Relaxed structures: W2Se

In W2Se, every Se atom was replaced by S or Te. Each began in the structure of W2Se, and the atoms and the lattice relaxed within its symmetry.

W2Se (C2/m), relaxed in r2SCAN (VASP):
{"group": "C2/m", "cell": {"a": 13.148, "b": 3.234, "c": 10.275, "beta": 91.76}, "sites": [["Se", "4i", 0.0595, 0.5, 0.8045], ["Se", "4i", 0.155, 0, 0.0712], ["W", "4i", 0.084, 0.5, 0.3869], ["W", "4i", 0.0862, 0, 0.5993], ["W", "4i", 0.22, 0, 0.8203], ["W", "4i", 0.2451, 0, 0.3898]]}

W2S (C2/m), relaxed in r2SCAN (VASP):
{"group": "C2/m", "cell": {"a": 13.591, "b": 3.165, "c": 9.602, "beta": 100.39}, "sites": [["S", "4i", 0.064, 0.5, 0.8084], ["S", "4i", 0.1555, 0, 0.1112], ["W", "4i", 0.0741, 0.5, 0.3921], ["W", "4i", 0.1022, 0, 0.6087], ["W", "4i", 0.2099, 0, 0.882], ["W", "4i", 0.2309, 0, 0.3734]]}

W2S (C2/m), relaxed in PBEsol (VASP):
{"group": "C2/m", "cell": {"a": 13.49, "b": 3.126, "c": 9.466, "beta": 99.27}, "sites": [["S", "4i", 0.0638, 0.5, 0.8121], ["S", "4i", 0.1526, 0, 0.1112], ["W", "4i", 0.0743, 0.5, 0.388], ["W", "4i", 0.1001, 0, 0.6078], ["W", "4i", 0.2095, 0, 0.8788], ["W", "4i", 0.2332, 0, 0.37]]}

W2Te (C2/m), relaxed in r2SCAN (VASP):
{"group": "C2/m", "cell": {"a": 13.245, "b": 3.308, "c": 10.875, "beta": 91.09}, "sites": [["Te", "4i", 0.0536, 0.5, 0.2024], ["Te", "4i", 0.1522, 0, 0.9335], ["W", "4i", 0.086, 0, 0.4138], ["W", "4i", 0.0897, 0.5, 0.6063], ["W", "4i", 0.2214, 0, 0.195], ["W", "4i", 0.2495, 0.5, 0.3929]]}

W2Te (C2/m), relaxed in PBEsol (VASP):
{"group": "C2/m", "cell": {"a": 13.103, "b": 3.273, "c": 10.753, "beta": 92.16}, "sites": [["Te", "4i", 0.0512, 0.5, 0.1967], ["Te", "4i", 0.1514, 0, 0.9331], ["W", "4i", 0.0829, 0, 0.4111], ["W", "4i", 0.0907, 0.5, 0.6103], ["W", "4i", 0.2208, 0, 0.194], ["W", "4i", 0.2478, 0.5, 0.394]]}

W2S (C2/m), held on the lattice of W2Se, relaxed in r2SCAN (VASP):
{"group": "C2/m", "cell": {"a": 13.154, "b": 3.235, "c": 10.271, "beta": 91.78}, "sites": [["S", "4i", 0.0688, 0.5, 0.7894], ["S", "4i", 0.1654, 0, 0.0691], ["W", "4i", 0.0826, 0.5, 0.3827], ["W", "4i", 0.0863, 0, 0.6], ["W", "4i", 0.2216, 0, 0.8257], ["W", "4i", 0.2444, 0, 0.3888]]}

W2S (C2/m), held on the lattice of W2Se, relaxed in PBEsol (VASP):
{"group": "C2/m", "cell": {"a": 13.007, "b": 3.197, "c": 10.162, "beta": 90.53}, "sites": [["S", "4i", 0.0729, 0.5, 0.2124], ["S", "4i", 0.1625, 0, 0.9302], ["W", "4i", 0.0813, 0, 0.4013], ["W", "4i", 0.0869, 0.5, 0.6257], ["W", "4i", 0.2235, 0, 0.1725], ["W", "4i", 0.2494, 0, 0.6108]]}
